Relaxed structures: Cu3NiTe4

In Cu3NiTe4, one Te atom in 16 was replaced by Br, Sb or I. All runs used one cell of 32 atoms, in which the atoms and the lattice relaxed.

Cu3NiTe4 (P-43m), relaxed in PBEsol:
{"group": "P-43m", "cell": {"a": 5.634}, "sites": [["Cu", "3c", 0, 0.5, 0.5], ["Ni", "1b", 0.5, 0.5, 0.5], ["Te", "4e", 0.2338, 0.2338, 0.7662]]}

Br substituting for Te in Cu3NiTe4 (P-43m), 1 in 16, relaxed in PBEsol:
{"group": "R3m", "cell": {"a": 15.894, "c": 9.705}, "sites": [["Br", "3a", 0, 0, 0.7679], ["Cu", "9b", 0.081, 0.1621, 0.6701], ["Cu", "9b", 0.1685, 0.0843, 0.3497], ["Cu", "18c", 0.0017, 0.2503, 0.009], ["Ni", "3a", 0, 0, 0.2455], ["Ni", "9b", 0.0001, 0.5001, 0.5114], ["Te", "9b", 0.001, 0.5005, 0.7819], ["Te", "9b", 0.0912, 0.1824, 0.4125], ["Te", "9b", 0.1558, 0.0779, 0.0897], ["Te", "18c", 0.0888, 0.4136, 0.418]]}

Br substituting for Te in Cu3NiTe4 (P-43m), 1 in 16, relaxed in HSE06:
{"group": "R3m", "cell": {"a": 16.554, "c": 9.811}, "sites": [["Br", "3a", 0, 0, 0.7669], ["Cu", "9b", 0.0747, 0.1494, 0.6485], ["Cu", "9b", 0.1647, 0.0823, 0.3654], ["Cu", "18c", 0.0004, 0.247, 0.016], ["Ni", "3a", 0, 0, 0.2455], ["Ni", "9b", 0.1731, 0.3462, 0.846], ["Te", "9b", 0.0008, 0.5004, 0.7701], ["Te", "9b", 0.0913, 0.1827, 0.3962], ["Te", "9b", 0.1525, 0.0763, 0.0997], ["Te", "18c", 0.014, 0.2508, 0.7559]]}

Sb substituting for Te in Cu3NiTe4 (P-43m), 1 in 16, relaxed in PBEsol:
{"group": "R3m", "cell": {"a": 15.856, "c": 9.779}, "sites": [["Cu", "9b", 0.0843, 0.1686, 0.6635], ["Cu", "9b", 0.1672, 0.0836, 0.329], ["Cu", "18c", 0.0823, 0.4139, 0.67], ["Ni", "3a", 0, 0, 0.4987], ["Ni", "9b", 0.1672, 0.3345, 0.8333], ["Sb", "3a", 0, 0, 0.7633], ["Te", "9b", 0.0887, 0.1773, 0.4099], ["Te", "9b", 0.1533, 0.0766, 0.0745], ["Te", "9b", 0.1668, 0.3336, 0.099], ["Te", "18c", 0.0926, 0.4127, 0.415]]}

I substituting for Te in Cu3NiTe4 (P-43m), 1 in 16, relaxed in PBEsol:
{"group": "R3m", "cell": {"a": 15.956, "c": 9.804}, "sites": [["Cu", "9b", 0.0838, 0.1676, 0.6659], ["Cu", "9b", 0.1659, 0.0829, 0.3398], ["Cu", "18c", 0.0839, 0.4169, 0.6639], ["I", "3a", 0, 0, 0.7755], ["Ni", "3a", 0, 0, 0.4897], ["Ni", "9b", 0.0035, 0.5017, 0.4995], ["Te", "9b", 0.0011, 0.5005, 0.7635], ["Te", "9b", 0.0895, 0.1789, 0.4116], ["Te", "9b", 0.1599, 0.0799, 0.085], ["Te", "18c", 0.0885, 0.4105, 0.4093]]}
